MnNi5 (Cmmm)

This crystal was modelled from MnPt5 (Cmmm) by replacing Pt by Ni.

Structure relaxed by PBEsol in the program VASP. Also run on that structure: LDA (GPAW). Relaxed separately: the machine-learned potential MACE-MPA-0.

Computing times, on virtual CPUs of a shared Intel Xeon server
Method | k-points | One run
PBEsol (VASP) | 11×11×10 | not given
LDA (GPAW) | 11×11×10 | 14 min on 8 CPUs
MACE-MPA-0 | n/a | under 1 s on 1 CPU
PBEsol+DMFT (w2dynamics) | 10×10×10 | not given
One run is the wall time to compute the 6-atom cell from scratch, at fixed geometry with those k-points, plus any analysis of its bands, orbitals and charges, which differs between methods. DMFT's k-points and times are for primitive cells, which can have fewer atoms, and one run covers its bands and all the iterations of its loop.

The formation energy's elemental references include antiferromagnetic fcc Mn. The anisotropy is the energy with the spins across an axis, as a mean over such directions, less that with them along it. Here that axis is the orthorhombic axis of 10.48 Å. It is the spin-orbit part alone, with no dipolar or shape energy, for a perfectly ordered crystal at 0 K, from the magnetic force theorem on a finer k-mesh than the one listed (in the first method, 20×20×18). In tests on 17 metals, PBEsol gave the measured sign for 16, but came within a factor of two for only 10. The spins were started parallel, and another order may lie lower.

The crystal is orthorhombic, Cmmm (No. 65), with a = 3.484 Å, b = 10.479 Å, c = 3.502 Å. Its sites are Mn 2a (0, 0, 0); Ni 2c (0, 1/2, 1/2), 4i (0, 0.3339, 0), 4j (0, 0.1691, 1/2).

At 0 K, MACE-MPA-0 finds no imaginary vibration in a supercell of 48 atoms.

Property | Method and value
Formation energy (eV/atom) | PBEsol gives −0.054, MACE-MPA-0 gives −0.073
Spin moment per atom (μB) | PBEsol gives 0.99, LDA gives 0.91
Volume per atom (Å³) | PBEsol gives 10.66, MACE-MPA-0 gives 11.26
Magnetocrystalline anisotropy (positive for an easy axis), in meV/atom | PBEsol gives 0.013
Magnetocrystalline anisotropy per volume (positive for an easy axis), in MJ/m³ | PBEsol gives 0.19

It has no band gap in PBEsol, and the states at the Fermi level are mainly Ni d. Dynamical mean-field theory (PBEsol+DMFT in w2dynamics; U = 6 eV and J = 0.76 eV on Mn d; U = 8.5 eV and J = 0.93 eV on Ni d) describes the paramagnet at 600 K. Such results depend on U and J. The paramagnet is a metal whose carriers scatter off the localised d electrons of Mn, so no mass enhancement is given. It has unscreened d moments of up to 3.4 μB.